Relaxed structures: Ca4Ag3Bi

In Ca4Ag3Bi, a fraction x of the Ag atoms was replaced by Au. Every composition used one cell of 8 atoms with 3 of these sites, and the atoms and the lattice relaxed.

Ca4Ag3Bi (R-3m), relaxed in SOGGA (VASP):
{"group": "R-3m", "cell": {"a": 5.183, "c": 26.172}, "sites": [["Ag", "3a", 0, 0, 0], ["Ag", "6c", 0, 0, 0.255], ["Bi", "3b", 0, 0, 0.5], ["Ca", "6c", 0, 0, 0.1214], ["Ca", "6c", 0, 0, 0.3731]]}

Ca4Ag3Bi (R-3m), relaxed in HSE06 (our DFT code):
{"group": "R-3m", "cell": {"a": 5.274, "c": 27.406}, "sites": [["Ag", "3a", 0, 0, 0], ["Ag", "6c", 0, 0, 0.2616], ["Bi", "3b", 0, 0, 0.5], ["Ca", "6c", 0, 0, 0.1215], ["Ca", "6c", 0, 0, 0.3745]]}

Ca4Ag3Bi (R-3m), relaxed in HISS (our DFT code):
{"group": "R-3m", "cell": {"a": 5.283, "c": 27.601}, "sites": [["Ag", "3a", 0, 0, 0], ["Ag", "6c", 0, 0, 0.2632], ["Bi", "3b", 0, 0, 0.5], ["Ca", "6c", 0, 0, 0.1216], ["Ca", "6c", 0, 0, 0.375]]}

Ca4Ag3Bi (R-3m), relaxed in vdW-DF-cx (SIESTA):
{"group": "R-3m", "cell": {"a": 5.203, "c": 26.324}, "sites": [["Ag", "3a", 0, 0, 0], ["Ag", "6c", 0, 0, 0.2561], ["Bi", "3b", 0, 0, 0.5], ["Ca", "6c", 0, 0, 0.1215], ["Ca", "6c", 0, 0, 0.3734]]}

Ca4Ag2AuBi (R-3m), relaxed in PBEsol (our DFT code):
{"group": "R-3m", "cell": {"a": 5.163, "c": 26.018}, "sites": [["Ag", "6c", 0, 0, 0.2523], ["Au", "3a", 0, 0, 0], ["Bi", "3b", 0, 0, 0.5], ["Ca", "6c", 0, 0, 0.1196], ["Ca", "6c", 0, 0, 0.3711]]}

Ca4Ag2AuBi (R-3m), relaxed in SOGGA (VASP):
{"group": "R-3m", "cell": {"a": 5.157, "c": 25.901}, "sites": [["Ag", "6c", 0, 0, 0.2514], ["Au", "3a", 0, 0, 0], ["Bi", "3b", 0, 0, 0.5], ["Ca", "6c", 0, 0, 0.1196], ["Ca", "6c", 0, 0, 0.371]]}

Ca4Ag2AuBi (R-3m), relaxed in HSE06 (our DFT code):
{"group": "R-3m", "cell": {"a": 5.242, "c": 27.004}, "sites": [["Ag", "6c", 0, 0, 0.2571], ["Au", "3a", 0, 0, 0], ["Bi", "3b", 0, 0, 0.5], ["Ca", "6c", 0, 0, 0.1199], ["Ca", "6c", 0, 0, 0.372]]}

Ca4Ag2AuBi (R-3m), relaxed in HISS (our DFT code):
{"group": "R-3m", "cell": {"a": 5.248, "c": 27.153}, "sites": [["Ag", "6c", 0, 0, 0.2585], ["Au", "3a", 0, 0, 0], ["Bi", "3b", 0, 0, 0.5], ["Ca", "6c", 0, 0, 0.12], ["Ca", "6c", 0, 0, 0.3723]]}

Ca4Ag2AuBi (R-3m), relaxed in vdW-DF-cx (SIESTA):
{"group": "R-3m", "cell": {"a": 5.179, "c": 26.022}, "sites": [["Ag", "6c", 0, 0, 0.2531], ["Au", "3a", 0, 0, 0], ["Bi", "3b", 0, 0, 0.5], ["Ca", "6c", 0, 0, 0.12], ["Ca", "6c", 0, 0, 0.3716]]}

Ca4AgAu2Bi (R-3m), relaxed in PBEsol (our DFT code):
{"group": "R-3m", "cell": {"a": 5.091, "c": 26.946}, "sites": [["Ag", "3a", 0, 0, 0], ["Au", "6c", 0, 0, 0.2637], ["Bi", "3b", 0, 0, 0.5], ["Ca", "6c", 0, 0, 0.1196], ["Ca", "6c", 0, 0, 0.3741]]}

Ca4AgAu2Bi (R-3m), relaxed in HSE06 (our DFT code):
{"group": "R-3m", "cell": {"a": 5.167, "c": 28.115}, "sites": [["Ag", "3a", 0, 0, 0], ["Au", "6c", 0, 0, 0.2691], ["Bi", "3b", 0, 0, 0.5], ["Ca", "6c", 0, 0, 0.1196], ["Ca", "6c", 0, 0, 0.3754]]}

Ca4AgAu2Bi (R-3m), relaxed in vdW-DF-cx (SIESTA):
{"group": "R-3m", "cell": {"a": 5.133, "c": 26.483}, "sites": [["Ag", "3a", 0, 0, 0], ["Au", "6c", 0, 0, 0.2605], ["Bi", "3b", 0, 0, 0.5], ["Ca", "6c", 0, 0, 0.1208], ["Ca", "6c", 0, 0, 0.374]]}

Ca4Au3Bi (R-3m), relaxed in PBEsol (our DFT code):
{"group": "R-3m", "cell": {"a": 5.113, "c": 25.991}, "sites": [["Au", "3a", 0, 0, 0], ["Au", "6c", 0, 0, 0.2547], ["Bi", "3b", 0, 0, 0.5], ["Ca", "6c", 0, 0, 0.1193], ["Ca", "6c", 0, 0, 0.3716]]}

Ca4Au3Bi (R-3m), relaxed in SOGGA (VASP):
{"group": "R-3m", "cell": {"a": 5.107, "c": 25.789}, "sites": [["Au", "3a", 0, 0, 0], ["Au", "6c", 0, 0, 0.2534], ["Bi", "3b", 0, 0, 0.5], ["Ca", "6c", 0, 0, 0.1194], ["Ca", "6c", 0, 0, 0.3715]]}

Ca4Au3Bi (R-3m), relaxed in HSE06 (our DFT code):
{"group": "R-3m", "cell": {"a": 5.155, "c": 27.562}, "sites": [["Au", "3a", 0, 0, 0], ["Au", "6c", 0, 0, 0.2641], ["Bi", "3b", 0, 0, 0.5], ["Ca", "6c", 0, 0, 0.1187], ["Ca", "6c", 0, 0, 0.3731]]}

Ca4Au3Bi (R-3m), relaxed in vdW-DF-cx (SIESTA):
{"group": "R-3m", "cell": {"a": 5.127, "c": 26.064}, "sites": [["Au", "3a", 0, 0, 0], ["Au", "6c", 0, 0, 0.2565], ["Bi", "3b", 0, 0, 0.5], ["Ca", "6c", 0, 0, 0.1198], ["Ca", "6c", 0, 0, 0.3723]]}
